Relaxed structures: BeCdSSe

Biaxial strain was applied to BeCdSSe in the (0001) plane. Positive strain is tensile. Indices refer to the conventional cell of the ordered crystal (P3m1). The atoms and the rest of the lattice relaxed, so that the only stress is the imposed one.

BeCdSSe (P3m1), relaxed in PBEsol+D3(BJ) (GPAW):
{"group": "P3m1", "cell": {"a": 3.743, "c": 6.53}, "sites": [["Be", "1b", "1/3", "2/3", 0.992], ["Cd", "1a", 0, 0, 0.5297], ["S", "1a", 0, 0, 0.9045], ["Se", "1b", "1/3", "2/3", 0.3258]]}

BeCdSSe (P3m1), -1.2% biaxial strain in the (0001) plane, relaxed in PBEsol (VASP):
{"group": "P3m1", "cell": {"a": 3.752, "c": 6.622}, "sites": [["Be", "1b", "1/3", "2/3", 0.9935], ["Cd", "1a", 0, 0, 0.53], ["S", "1a", 0, 0, 0.904], ["Se", "1b", "1/3", "2/3", 0.3246]]}

BeCdSSe (P3m1), -1.2% biaxial strain in the (0001) plane, relaxed in PBEsol+D3(BJ) (GPAW):
{"group": "P3m1", "cell": {"a": 3.699, "c": 6.573}, "sites": [["Be", "1b", "1/3", "2/3", 0.9925], ["Cd", "1a", 0, 0, 0.5319], ["S", "1a", 0, 0, 0.9038], ["Se", "1b", "1/3", "2/3", 0.3238]]}

BeCdSSe (P3m1), -2.4% biaxial strain in the (0001) plane, relaxed in PBEsol (VASP):
{"group": "P3m1", "cell": {"a": 3.707, "c": 6.664}, "sites": [["Be", "1b", "1/3", "2/3", 0.9939], ["Cd", "1a", 0, 0, 0.5321], ["S", "1a", 0, 0, 0.9033], ["Se", "1b", "1/3", "2/3", 0.3227]]}

BeCdSSe (P3m1), -2.4% biaxial strain in the (0001) plane, relaxed in PBEsol+D3(BJ) (GPAW):
{"group": "P3m1", "cell": {"a": 3.654, "c": 6.614}, "sites": [["Be", "1b", "1/3", "2/3", 0.9931], ["Cd", "1a", 0, 0, 0.534], ["S", "1a", 0, 0, 0.903], ["Se", "1b", "1/3", "2/3", 0.3219]]}

BeCdSSe (P3m1), -3.6% biaxial strain in the (0001) plane, relaxed in PBEsol (VASP):
{"group": "P3m1", "cell": {"a": 3.661, "c": 6.705}, "sites": [["Be", "1b", "1/3", "2/3", 0.9944], ["Cd", "1a", 0, 0, 0.5342], ["S", "1a", 0, 0, 0.9026], ["Se", "1b", "1/3", "2/3", 0.3208]]}

BeCdSSe (P3m1), -3.6% biaxial strain in the (0001) plane, relaxed in PBEsol+D3(BJ) (GPAW):
{"group": "P3m1", "cell": {"a": 3.609, "c": 6.656}, "sites": [["Be", "1b", "1/3", "2/3", 0.9938], ["Cd", "1a", 0, 0, 0.5361], ["S", "1a", 0, 0, 0.9021], ["Se", "1b", "1/3", "2/3", 0.32]]}

BeCdSSe (P3m1), -3.6% biaxial strain in the (0001) plane, other dimensions held, relaxed in PBEsol (VASP):
{"group": "P3m1", "cell": {"a": 3.661, "c": 6.579}, "sites": [["Be", "1b", "1/3", "2/3", 0.9925], ["Cd", "1a", 0, 0, 0.5339], ["S", "1a", 0, 0, 0.9045], ["Se", "1b", "1/3", "2/3", 0.3211]]}

BeCdSSe (P3m1), -3.6% biaxial strain in the (0001) plane, other dimensions held, relaxed in PBEsol+D3(BJ) (GPAW):
{"group": "P3m1", "cell": {"a": 3.609, "c": 6.531}, "sites": [["Be", "1b", "1/3", "2/3", 0.9917], ["Cd", "1a", 0, 0, 0.5357], ["S", "1a", 0, 0, 0.9043], ["Se", "1b", "1/3", "2/3", 0.3203]]}
